Crystal record: MgZr4Zn (P4/mmm)

MgZr4Zn was modelled from MgZr4Cu (P4/mmm) by replacing Cu by Zn.

We optimised the atoms and lattice with plane-wave r2SCAN in our DFT code, keeping the symmetry. For comparison we relaxed it with the hybrid HSE06 (our DFT code).

Computing times, on virtual CPUs of a shared AMD EPYC server
Method | k-points | One run
r2SCAN (our DFT code) | 13×13×3 | 41 s on 1 CPU
r2SCAN+SOC (our DFT code) | 13×13×3 | 2.3 min on 2 CPUs
HSE06 (our DFT code) | 11×11×3 | 43 s on 6 CPUs
One run is the wall time to compute the 6-atom cell from scratch, at fixed geometry with those k-points, plus any analysis of its bands, orbitals and charges, which differs between methods.

The plasma energy is the unscreened one, from the bands' slopes on the Fermi surface, which was sampled on a fine grid of its own, and not on the k-mesh. It is not the plasmon's energy, which is shifted by transitions between bands. Among metals that have been measured, Drude fits to optical data mostly come within 10% of such values for simple and noble metals. They are up to about 40% lower for transition metals and their compounds, and lower still for strongly correlated ones. The mean over directions is a root mean square. The resistivity is only the part that phonons cause in a perfect, ordered crystal, by the Boltzmann equation with harmonic phonons and no thermal expansion. In tests, half of 74 compounds measured 1.1 to 2 times r2SCAN's value, or 1.2 to 2.1 times PBEsol's, in part from their defects. A quarter measured more, carbides often several times as much, and a few about a third less than was computed. With a mean free path under about 3 nm a real metal's resistivity begins to saturate. That is left out, and may be why PBEsol puts titanium's and vanadium's about 25% high. Vanadium's is 60% high in r2SCAN, which makes its coupling too strong. The mean over directions is the inverse of the mean conductivity, and is near a polycrystal's value. HSE06 tends to make a metal's bands too wide and its moments too large, so a GGA is often nearer to measurement.

{"space_group": "P4/mmm (No. 123)", "abc_angstrom": [3.218, 3.218, 12.663], "angles": [90, 90, 90], "sites": [["Mg", "1a", 0, 0, 0], ["Zn", "1d", 0.5, 0.5, 0.5], ["Zr", "2g", 0, 0, 0.3583], ["Zr", "2h", 0.5, 0.5, 0.1862]]}

At 0 K, r2SCAN finds no imaginary vibration in a supercell of 192 atoms.

Property | Method and value
Formation energy (eV/atom) | r2SCAN gives −0.100, HSE06 gives −0.095
Volume per atom (Å³) | r2SCAN gives 21.85, HSE06 gives 22.00
Resistivity from phonons at 300 K (mean over directions), in μΩ cm | r2SCAN gives 66.1
Drude plasma energy (mean over directions), in eV | r2SCAN gives 3.43

It has no band gap in r2SCAN, and the states at the Fermi level are mainly Zr d. It has none in HSE06 either. PBEsol in our DFT code disagrees on the resistivity from phonons at 300 K (mean over directions), giving 86.8 μΩ cm. LDA in the program VASP disagrees on the volume per atom, giving 20.14 Å³.